Relaxed structures: NbCo2Al

In NbCo2Al, one Nb atom in 8 was replaced by Na, Sn or Sb. All runs used one cell of 32 atoms, in which the atoms and the lattice relaxed.

Na substituting for Nb in NbCo2Al (Fm-3m), 1 in 8, spin-polarized, relaxed in r2SCAN (VASP):
{"group": "Fm-3m", "cell": {"a": 11.848}, "sites": [["Al", "8c", 0.25, 0.25, 0.25], ["Al", "24e", 0, 0, 0.2479], ["Co", "32f", 0.1247, 0.1247, 0.3753], ["Co", "32f", 0.1297, 0.1297, 0.1297], ["Na", "4a", 0, 0, 0], ["Nb", "4b", 0, 0, 0.5], ["Nb", "24d", 0, 0.25, 0.25]]}

Na substituting for Nb in NbCo2Al (Fm-3m), 1 in 8, spin-polarized, relaxed in PBEsol (VASP):
{"group": "Fm-3m", "cell": {"a": 11.773}, "sites": [["Al", "8c", 0.25, 0.25, 0.25], ["Al", "24e", 0, 0, 0.2479], ["Co", "32f", 0.1245, 0.1245, 0.3755], ["Co", "32f", 0.1302, 0.1302, 0.1302], ["Na", "4a", 0, 0, 0], ["Nb", "4b", 0, 0, 0.5], ["Nb", "24d", 0, 0.25, 0.25]]}

Sn substituting for Nb in NbCo2Al (Fm-3m), 1 in 8, spin-polarized, relaxed in r2SCAN (VASP):
{"group": "Fm-3m", "cell": {"a": 11.872}, "sites": [["Al", "8c", 0.25, 0.25, 0.25], ["Al", "24e", 0, 0, 0.2521], ["Co", "32f", 0.1249, 0.1249, 0.3751], ["Co", "32f", 0.1267, 0.1267, 0.1267], ["Nb", "4b", 0, 0, 0.5], ["Nb", "24d", 0, 0.25, 0.25], ["Sn", "4a", 0, 0, 0]]}

Sn substituting for Nb in NbCo2Al (Fm-3m), 1 in 8, spin-polarized, relaxed in PBEsol (VASP):
{"group": "Fm-3m", "cell": {"a": 11.793}, "sites": [["Al", "8c", 0.25, 0.25, 0.25], ["Al", "24e", 0, 0, 0.2525], ["Co", "32f", 0.1249, 0.1249, 0.3751], ["Co", "32f", 0.1267, 0.1267, 0.1267], ["Nb", "4b", 0, 0, 0.5], ["Nb", "24d", 0, 0.25, 0.25], ["Sn", "4a", 0, 0, 0]]}

Sb substituting for Nb in NbCo2Al (Fm-3m), 1 in 8, spin-polarized, relaxed in r2SCAN (VASP):
{"group": "Fm-3m", "cell": {"a": 11.877}, "sites": [["Al", "8c", 0.25, 0.25, 0.25], ["Al", "24e", 0, 0, 0.2534], ["Co", "32f", 0.125, 0.125, 0.375], ["Co", "32f", 0.1254, 0.1254, 0.1254], ["Nb", "4b", 0, 0, 0.5], ["Nb", "24d", 0, 0.25, 0.25], ["Sb", "4a", 0, 0, 0]]}

Sb substituting for Nb in NbCo2Al (Fm-3m), 1 in 8, spin-polarized, relaxed in PBEsol (VASP):
{"group": "Fm-3m", "cell": {"a": 11.798}, "sites": [["Al", "8c", 0.25, 0.25, 0.25], ["Al", "24e", 0, 0, 0.2539], ["Co", "32f", 0.125, 0.125, 0.375], ["Co", "32f", 0.1254, 0.1254, 0.1254], ["Nb", "4b", 0, 0, 0.5], ["Nb", "24d", 0, 0.25, 0.25], ["Sb", "4a", 0, 0, 0]]}
